Computed properties of CdHg4Se4Te (Cm)

CdHg4Se4Te was derived from MgZn4Se4Te (Cm; itself made from ZnSe by substitution) by replacing Mg by Cd, then replacing Zn by Hg.

How was it computed?
Our DFT code relaxed the cell in PBEsol, with our DFT code's soft PAW datasets, plane waves to 420 eV, Gaussian smearing of 0.1 eV. That geometry also served for the hybrid HISS (our DFT code). A copy was also relaxed with the machine-learned potential MACE-MPA-0.

Computing times, on virtual CPUs of a shared AMD EPYC server
Method | k-points | One run
PBEsol (our DFT code) | 8×8×8 | 4.3 min on 4 CPUs
r2SCAN (VASP) | 8×8×8 | not given
HSE06 (our DFT code) | 4×4×4 | 2.7 min on 4 CPUs
HISS (our DFT code) | 4×4×4 | 2.5 min on 4 CPUs
MACE-MPA-0 | n/a | under 1 s on 1 CPU
One run is the wall time to compute the 10-atom cell from scratch, at fixed geometry with those k-points, plus any analysis of its bands, orbitals and charges, which differs between methods.

Spin-orbit coupling is left out of the properties listed below, though the crystal holds Hg and Te. HISS is a doubly range-separated hybrid on PBE, with exact exchange only at middle range.

Where are the atoms?
data_CdHg4Se4Te
_symmetry_space_group_name_H-M 'Cm'
_symmetry_Int_Tables_number 8
_cell_length_a 14.531
_cell_length_b 4.389
_cell_length_c 10.728
_cell_angle_alpha 90
_cell_angle_beta 119.6
_cell_angle_gamma 90
loop_
_atom_site_label
_atom_site_fract_x
_atom_site_fract_y
_atom_site_fract_z
Cd1 0.1975 0 0.796
Hg1 0.9968 0 0.0037
Hg2 0.6101 0 0.4046
Hg3 0.7904 0 0.1828
Hg4 0.4054 0 0.6133
Se1 0.5963 0 0.1476
Se2 0.2047 0 0.5545
Se3 0.7946 0 0.9386
Se4 0.0036 0 0.7592
Te1 0.4007 0 0.3498

Cd has 4 Se at 2.64 to 2.65 Å.

What is known of its stability?
At 0 K, MACE-MPA-0 finds no imaginary vibration in a supercell of 40 atoms.

What does the calculation predict?
Property | Method and value
Band gap (eV) | PBEsol gives 0.00, HISS gives 0.35
Formation energy (eV/atom) | PBEsol gives −0.261, MACE-MPA-0 gives −0.289
Volume per atom (Å³) | PBEsol gives 29.75, MACE-MPA-0 gives 32.10
Bulk modulus (GPa) | MACE-MPA-0 gives 38

It has no band gap in PBEsol.